Computed properties of BaCrF6 (Fm-3m)

This crystal was derived from SrMoF6 (Fm-3m) by replacing Mo by Cr, then replacing Sr by Ba.

r2SCAN: meta-GGA DFT (our DFT code), gave the structure
PBEsol: plane-wave DFT (our DFT code), relaxed for itself
MACE-MPA-0: machine-learned potential, relaxed for itself

Computing times, on virtual CPUs of a shared AMD EPYC server
Method | k-points | One run
r2SCAN (our DFT code) | 8×8×8 | 55 s on 1 CPU
r2SCAN (VASP) | 8×8×8 | not given
PBEsol (our DFT code) | 8×8×8 | 35 s on 1 CPU
r2SCAN+SOC (VASP) | 8×8×8 | not given
SCAN (VASP) | 8×8×8 | not given
SCAN+rVV10 (VASP) | 8×8×8 | not given
HSE12s (VASP) | 4×4×4 | not given
MACE-MPA-0 | n/a | under 1 s on 1 CPU
One run is the wall time to compute the 8-atom cell from scratch, at fixed geometry with those k-points, plus any analysis of its bands, orbitals and charges, which differs between methods.

r2SCAN often misses the gap of magnetic compounds like this one. The density of states is a broadened average over interpolated bands, and can be 20% or more from the value at the Fermi level itself. Bulk BaCrF6 was computed with parallel spins. At its relaxed geometry under PBEsol, the lower of two antiparallel starts ends within 15 meV per magnetic atom, so the true order is left open. A review of the runs doubts the band gap and density of states from r2SCAN (our DFT code) and r2SCAN+SOC (VASP), as the run may have ended in a false, metastable or unconverged electronic or spin state.

Cubic, Fm-3m (No. 225), with a = 8.824 Å
F 24e (0, 0, 0.293)
Ba 4a (0, 0, 0)
Cr 4b (0, 0, 1/2)

Property | Method and value
Formation energy (eV/atom) | r2SCAN gives −3.286, PBEsol gives −3.037
Spin moment per atom (μB) | r2SCAN gives 0.25, PBEsol gives 0.25
Volume per atom (Å³) | r2SCAN gives 21.47, PBEsol gives 21.04, MACE-MPA-0 gives 23.25
Bulk modulus (GPa) | PBEsol gives 46, MACE-MPA-0 gives 39
Density of states at E_F (states/eV per atom) | r2SCAN gives 1.01, PBEsol gives 1.00
Shear modulus (GPa) | PBEsol gives 15, MACE-MPA-0 gives 19
Highest phonon at Γ (cm⁻¹) | PBEsol gives 624, MACE-MPA-0 gives 533

It has no band gap in r2SCAN, and the states at the Fermi level are mainly Cr d and F p. The hybrid HSE06 in our DFT code has no result, as its electronic state failed the program's own checks. The hybrid HSE06 in the program VASP has no result, as it failed a test of convergence.

At 0 K, PBEsol finds a vibration that is very soft or unstable.